Relaxed structures: Ti2Te

In Ti2Te, every Ti atom was replaced by Zr or Sn. Each began in the structure of Ti2Te, and the atoms and the lattice relaxed within its symmetry.

Ti2Te (P63/mmc), relaxed in BLYP (VASP):
{"group": "P6_3/mmc", "cell": {"a": 3.515, "c": 12.074}, "sites": [["Te", "2b", 0, 0, 0.25], ["Ti", "4f", "1/3", "2/3", 0.0847]]}

Ti2Te (P63/mmc), relaxed in TM (VASP):
{"group": "P6_3/mmc", "cell": {"a": 3.349, "c": 12.057}, "sites": [["Te", "2b", 0, 0, 0.25], ["Ti", "4f", "1/3", "2/3", 0.0857]]}

Ti2Te (P63/mmc), relaxed in HSE03 (our DFT code):
{"group": "P6_3/mmc", "cell": {"a": 3.386, "c": 11.939}, "sites": [["Te", "2b", 0, 0, 0.25], ["Ti", "4f", "1/3", "2/3", 0.0857]]}

Ti2Te (P63/mmc), relaxed in AM05 (SIESTA):
{"group": "P6_3/mmc", "cell": {"a": 3.369, "c": 12.005}, "sites": [["Te", "2b", 0, 0, 0.25], ["Ti", "4f", "1/3", "2/3", 0.0848]]}

Zr2Te (P63/mmc), relaxed in r2SCAN (our DFT code):
{"group": "P6_3/mmc", "cell": {"a": 3.618, "c": 13.001}, "sites": [["Te", "2b", 0, 0, 0.25], ["Zr", "4f", "1/3", "2/3", 0.0897]]}

Zr2Te (P63/mmc), relaxed in PBEsol (our DFT code):
{"group": "P6_3/mmc", "cell": {"a": 3.547, "c": 12.97}, "sites": [["Te", "2b", 0, 0, 0.25], ["Zr", "4f", "1/3", "2/3", 0.0895]]}

Zr2Te (P63/mmc), relaxed in BLYP (VASP):
{"group": "P6_3/mmc", "cell": {"a": 3.697, "c": 13.17}, "sites": [["Te", "2b", 0, 0, 0.25], ["Zr", "4f", "1/3", "2/3", 0.0882]]}

Zr2Te (P63/mmc), relaxed in r2SCAN+SOC (our DFT code):
{"group": "P6_3/mmc", "cell": {"a": 3.618, "c": 13.002}, "sites": [["Te", "2b", 0, 0, 0.25], ["Zr", "4f", "1/3", "2/3", 0.0897]]}

Zr2Te (P63/mmc), relaxed in HSE03 (our DFT code):
{"group": "P6_3/mmc", "cell": {"a": 3.592, "c": 12.982}, "sites": [["Te", "2b", 0, 0, 0.25], ["Zr", "4f", "1/3", "2/3", 0.0899]]}

Zr2Te (P63/mmc), relaxed in HSE06 (our DFT code):
{"group": "P6_3/mmc", "cell": {"a": 3.591, "c": 12.966}, "sites": [["Te", "2b", 0, 0, 0.25], ["Zr", "4f", "1/3", "2/3", 0.0899]]}

Sn2Te (P63/mmc), unstable to distortion according to a learned potential, relaxed in r2SCAN (our DFT code):
{"group": "P6_3/mmc", "cell": {"a": 4.202, "c": 11.813}, "sites": [["Sn", "4f", "1/3", "2/3", 0.0769], ["Te", "2b", 0, 0, 0.25]]}

Sn2Te (P63/mmc), unstable to distortion according to a learned potential, relaxed in PBEsol (our DFT code):
{"group": "P6_3/mmc", "cell": {"a": 4.065, "c": 12.172}, "sites": [["Sn", "4f", "1/3", "2/3", 0.0813], ["Te", "2b", 0, 0, 0.25]]}

Sn2Te (P63/mmc), unstable to distortion according to a learned potential, relaxed in BLYP (VASP):
{"group": "P6_3/mmc", "cell": {"a": 4.393, "c": 12.25}, "sites": [["Sn", "4f", "1/3", "2/3", 0.0792], ["Te", "2b", 0, 0, 0.25]]}

Sn2Te (P63/mmc), unstable to distortion according to a learned potential, relaxed in TM (VASP) (doubtful: it relaxed to a cell whose proportions differ from the given one's by over 8%):
{"group": "P6_3/mmc", "cell": {"a": 4.012, "c": 12.205}, "sites": [["Sn", "4f", "1/3", "2/3", 0.08], ["Te", "2b", 0, 0, 0.25]]}

Sn2Te (P63/mmc), unstable to distortion according to a learned potential, relaxed in r2SCAN+SOC (our DFT code):
{"group": "P6_3/mmc", "cell": {"a": 4.21, "c": 11.784}, "sites": [["Sn", "4f", "1/3", "2/3", 0.0765], ["Te", "2b", 0, 0, 0.25]]}

Sn2Te (P63/mmc), unstable to distortion according to a learned potential, relaxed in HSE03 (our DFT code):
{"group": "P6_3/mmc", "cell": {"a": 4.133, "c": 12.109}, "sites": [["Sn", "4f", "1/3", "2/3", 0.0808], ["Te", "2b", 0, 0, 0.25]]}

Sn2Te (P63/mmc), unstable to distortion according to a learned potential, relaxed in HSE06 (our DFT code):
{"group": "P6_3/mmc", "cell": {"a": 4.125, "c": 12.096}, "sites": [["Sn", "4f", "1/3", "2/3", 0.0807], ["Te", "2b", 0, 0, 0.25]]}

Sn2Te (P63/mmc), unstable to distortion according to a learned potential, relaxed in AM05 (SIESTA):
{"group": "P6_3/mmc", "cell": {"a": 4.102, "c": 12.232}, "sites": [["Sn", "4f", "1/3", "2/3", 0.0811], ["Te", "2b", 0, 0, 0.25]]}

Zr2Te (P63/mmc), held on the lattice of Ti2Te, relaxed in r2SCAN (our DFT code):
{"group": "P6_3/mmc", "cell": {"a": 3.419, "c": 11.956}, "sites": [["Te", "2b", 0, 0, 0.25], ["Zr", "4f", "1/3", "2/3", 0.0888]]}

Zr2Te (P63/mmc), held on the lattice of Ti2Te, relaxed in PBEsol (our DFT code):
{"group": "P6_3/mmc", "cell": {"a": 3.357, "c": 11.939}, "sites": [["Te", "2b", 0, 0, 0.25], ["Zr", "4f", "1/3", "2/3", 0.0882]]}

Zr2Te (P63/mmc), held on the lattice of Ti2Te, relaxed in BLYP (VASP):
{"group": "P6_3/mmc", "cell": {"a": 3.514, "c": 12.077}, "sites": [["Te", "2b", 0, 0, 0.25], ["Zr", "4f", "1/3", "2/3", 0.0883]]}

Zr2Te (P63/mmc), held on the lattice of Ti2Te, relaxed in r2SCAN+SOC (our DFT code):
{"group": "P6_3/mmc", "cell": {"a": 3.419, "c": 11.959}, "sites": [["Te", "2b", 0, 0, 0.25], ["Zr", "4f", "1/3", "2/3", 0.0888]]}

Zr2Te (P63/mmc), held on the lattice of Ti2Te, relaxed in HSE03 (our DFT code):
{"group": "P6_3/mmc", "cell": {"a": 3.386, "c": 11.941}, "sites": [["Te", "2b", 0, 0, 0.25], ["Zr", "4f", "1/3", "2/3", 0.089]]}

Zr2Te (P63/mmc), held on the lattice of Ti2Te, relaxed in HSE06 (our DFT code):
{"group": "P6_3/mmc", "cell": {"a": 3.383, "c": 11.925}, "sites": [["Te", "2b", 0, 0, 0.25], ["Zr", "4f", "1/3", "2/3", 0.089]]}
